Relaxed structures: LaPtGa3

Films of LaPtGa3 with (100) faces were cut to different thicknesses. Each has the bulk's composition, and bare surfaces. Indices refer to the conventional cell of the ordered crystal (I4mm). The in-plane lattice was held at the bulk's, and all atoms relaxed.

LaPtGa3 (I4mm), relaxed in PBEsol:
{"group": "I4mm", "cell": {"a": 4.335, "c": 10.438}, "sites": [["Ga", "2a", 0, 0, 0.4079], ["Ga", "4b", 0, 0.5, 0.2598], ["La", "2a", 0, 0, 0.0017], ["Pt", "2a", 0, 0, 0.6419]]}

The (100) surface of LaPtGa3 (I4mm), 4.3 Å film, relaxed in r2SCAN:
10
Lattice="4.3692 0 0 0 10.5079 0 0 0 15.1674" pbc="T T F"
Ga 0 2.522 6.184
Ga 0 7.8 6.419
Ga 2.185 1.053 6.482
La 2.185 5.097 6.662
Pt 2.185 9.051 6.769
Pt 0 3.797 8.399
La 0 10.351 8.505
Ga 2.185 2.546 8.748
Ga 0 6.307 8.686
Ga 2.185 7.776 8.983

The (100) surface of LaPtGa3 (I4mm), 4.3 Å film, relaxed in PBEsol:
10
Lattice="4.3348 0 0 0 10.4377 0 0 0 15.1674" pbc="T T F"
Ga 0 2.541 6.174
Ga 2.167 1.04 6.432
Ga 0 7.712 6.451
La 2.167 5.078 6.721
Pt 2.167 8.983 6.763
Pt 0 3.764 8.404
La 0 10.297 8.446
Ga 2.167 2.493 8.717
Ga 0 6.259 8.736
Ga 2.167 7.76 8.993

The (100) surface of LaPtGa3 (I4mm), 6.5 Å film, relaxed in r2SCAN:
15
Lattice="4.3692 0 0 0 10.5079 0 0 0 17.3349" pbc="T T F"
Ga 0 7.817 6.341
Ga 2.185 1.067 6.443
Ga 0 2.485 6.484
Pt 2.185 9.076 6.64
La 2.185 5.156 6.661
Ga 2.185 2.49 8.667
Pt 0 3.826 8.667
Ga 0 6.291 8.667
Ga 2.185 7.645 8.667
La 0 10.372 8.667
La 2.185 5.156 10.674
Pt 2.185 9.076 10.695
Ga 2.185 1.067 10.891
Ga 0 2.485 10.851
Ga 0 7.817 10.994

The (100) surface of LaPtGa3 (I4mm), 6.5 Å film, relaxed in PBEsol:
15
Lattice="4.3348 0 0 0 10.4377 0 0 0 17.3349" pbc="T T F"
Ga 2.167 1.057 6.444
Ga 0 7.757 6.358
Ga 0 2.479 6.49
Pt 2.167 9.019 6.646
La 2.167 5.117 6.7
Ga 2.167 2.459 8.667
Pt 0 3.809 8.667
Ga 0 6.262 8.667
Ga 2.167 7.596 8.667
La 0 10.295 8.667
La 2.167 5.117 10.635
Pt 2.167 9.019 10.689
Ga 0 2.479 10.845
Ga 2.167 1.057 10.891
Ga 0 7.757 10.977

The (100) surface of LaPtGa3 (I4mm), 8.7 Å film, relaxed in r2SCAN:
20
Lattice="4.3692 0 0 0 10.5079 0 0 0 19.5023" pbc="T T F"
Ga 0 2.512 6.312
Ga 2.185 1.127 6.374
Ga 0 7.808 6.368
La 2.185 5.182 6.667
Pt 2.185 9.09 6.676
Pt 0 3.748 8.554
La 0 10.407 8.563
Ga 2.185 2.494 8.7
Ga 0 6.228 8.677
Ga 2.185 7.705 8.76
Ga 0 2.451 10.742
Ga 2.185 0.974 10.825
Ga 0 7.748 10.802
La 2.185 5.153 10.939
Pt 2.185 9.002 10.948
Pt 0 3.836 12.826
La 0 10.436 12.835
Ga 2.185 2.554 13.135
Ga 0 6.381 13.128
Ga 2.185 7.766 13.19

The (100) surface of LaPtGa3 (I4mm), 8.7 Å film, relaxed in PBEsol:
20
Lattice="4.3348 0 0 0 10.4377 0 0 0 19.5023" pbc="T T F"
Ga 0 2.503 6.316
Ga 2.167 1.096 6.366
Ga 0 7.748 6.412
La 2.167 5.168 6.715
Pt 2.167 9.026 6.707
Pt 0 3.735 8.539
La 0 10.331 8.576
Ga 2.167 2.467 8.669
Ga 0 6.196 8.707
Ga 2.167 7.654 8.793
Ga 0 2.435 10.71
Ga 2.167 0.978 10.795
Ga 0 7.686 10.833
La 2.167 5.112 10.926
Pt 2.167 8.954 10.963
Pt 0 3.808 12.795
La 0 10.387 12.788
Ga 2.167 2.529 13.09
Ga 0 6.315 13.136
Ga 2.167 7.722 13.186

The (100) surface of LaPtGa3 (I4mm), 10.8 Å film, relaxed in r2SCAN:
25
Lattice="4.3692 0 0 0 10.5079 0 0 0 21.6697" pbc="T T F"
Ga 0 7.802 6.284
Ga 2.185 1.129 6.393
Ga 0 2.533 6.358
La 2.185 5.161 6.622
Pt 2.185 9.091 6.58
Pt 0 3.768 8.593
Ga 0 6.25 8.646
La 0 10.395 8.582
Ga 2.185 2.489 8.712
Ga 2.185 7.731 8.658
Ga 2.185 0.94 10.835
Ga 0 2.552 10.835
La 2.185 5.188 10.835
Ga 0 7.761 10.835
Pt 2.185 8.987 10.835
Ga 2.185 2.489 12.958
Ga 0 6.25 13.024
Ga 2.185 7.731 13.011
Pt 0 3.768 13.076
La 0 10.395 13.087
La 2.185 5.161 15.047
Pt 2.185 9.091 15.089
Ga 2.185 1.129 15.276
Ga 0 2.533 15.312
Ga 0 7.802 15.386

The (100) surface of LaPtGa3 (I4mm), 10.8 Å film, relaxed in PBEsol:
25
Lattice="4.3348 0 0 0 10.4377 0 0 0 21.6697" pbc="T T F"
Ga 0 7.744 6.331
Ga 2.167 1.118 6.406
Ga 0 2.536 6.374
Pt 2.167 9.039 6.616
La 2.167 5.121 6.677
Pt 0 3.746 8.609
La 0 10.328 8.599
Ga 2.167 2.463 8.717
Ga 0 6.209 8.669
Ga 2.167 7.672 8.681
Ga 2.167 0.938 10.835
Ga 0 2.525 10.835
La 2.167 5.147 10.835
Ga 0 7.707 10.835
Pt 2.167 8.936 10.835
Ga 2.167 2.463 12.953
Ga 0 6.209 13.001
Ga 2.167 7.672 12.989
Pt 0 3.746 13.061
La 0 10.328 13.07
La 2.167 5.121 14.992
Pt 2.167 9.039 15.054
Ga 2.167 1.118 15.264
Ga 0 2.536 15.296
Ga 0 7.744 15.338
